Relaxed structures: LaNiSi2

In LaNiSi2, every La atom was replaced by Ce or Tb. Each began in the structure of LaNiSi2, and the atoms and the lattice relaxed within its symmetry.

LaNiSi2 (Cmcm), relaxed in PBE (VASP):
{"group": "Cmcm", "cell": {"a": 4.228, "b": 16.645, "c": 4.116}, "sites": [["La", "4c", 0, 0.1074, 0.25], ["Ni", "4c", 0, 0.318, 0.25], ["Si", "4c", 0, 0.2498, 0.75], ["Si", "4c", 0, 0.4594, 0.25]]}

CeNiSi2 (Cmcm), relaxed in PBE (VASP):
{"group": "Cmcm", "cell": {"a": 4.109, "b": 16.304, "c": 4.056}, "sites": [["Ce", "4c", 0, 0.1062, 0.75], ["Ni", "4c", 0, 0.3194, 0.75], ["Si", "4c", 0, 0.2493, 0.25], ["Si", "4c", 0, 0.4603, 0.75]]}

TbNiSi2 (Cmcm), held on the lattice of LaNiSi2, spin-polarized, relaxed in PBE (VASP):
{"group": "Cmcm", "cell": {"a": 4.228, "b": 16.645, "c": 4.116}, "sites": [["Ni", "4c", 0, 0.3191, 0.25], ["Si", "4c", 0, 0.2496, 0.75], ["Si", "4c", 0, 0.4589, 0.25], ["Tb", "4c", 0, 0.1085, 0.25]]}
